Relaxed structures: Hg2Sb2Te5

The Sb and Hg atoms of Hg2Sb2Te5 were arranged in different patterns on the sites that they share. All patterns used one cell of 18 atoms with 8 of these sites, and the atoms and the lattice relaxed.

Hg2Sb2Te5 (P-3m1), P-3m1 order with 29% unlike pairs, relaxed in PBEsol (Quantum ESPRESSO):
{"group": "P-3m1", "cell": {"a": 4.31, "c": 16.392}, "sites": [["Hg", "2d", "1/3", "2/3", 0.1026], ["Sb", "2c", 0, 0, 0.323], ["Te", "1a", 0, 0, 0], ["Te", "2d", "1/3", "2/3", 0.4264], ["Te", "2d", "1/3", "2/3", 0.7919]]}

Hg2Sb2Te5 (P-3m1), P-3m1 order with 43% unlike pairs, unstable to distortion according to a learned potential, relaxed in PBEsol (Quantum ESPRESSO):
{"group": "P-3m1", "cell": {"a": 4.344, "c": 32.218}, "sites": [["Hg", "2c", 0, 0, 0.422], ["Hg", "2d", "1/3", "2/3", 0.8015], ["Sb", "2c", 0, 0, 0.0887], ["Sb", "2d", "1/3", "2/3", 0.3096], ["Te", "2c", 0, 0, 0.2543], ["Te", "2d", "1/3", "2/3", 0.1474], ["Te", "2d", "1/3", "2/3", 0.468], ["Te", "2d", "1/3", "2/3", 0.6354], ["Te", "2d", "1/3", "2/3", 0.9632]]}

Hg2Sb2Te5 (P3m1), P3m1 order with 43% unlike pairs, relaxed in PBEsol (Quantum ESPRESSO):
{"group": "P3m1", "cell": {"a": 4.352, "c": 16.055}, "sites": [["Hg", "1a", 0, 0, 0.6613], ["Hg", "1c", "2/3", "1/3", 0.1125], ["Sb", "1a", 0, 0, 0.3319], ["Sb", "1b", "1/3", "2/3", 0.8899], ["Te", "1a", 0, 0, 0.0009], ["Te", "1b", "1/3", "2/3", 0.2128], ["Te", "1b", "1/3", "2/3", 0.5748], ["Te", "1c", "2/3", "1/3", 0.4352], ["Te", "1c", "2/3", "1/3", 0.7806]]}
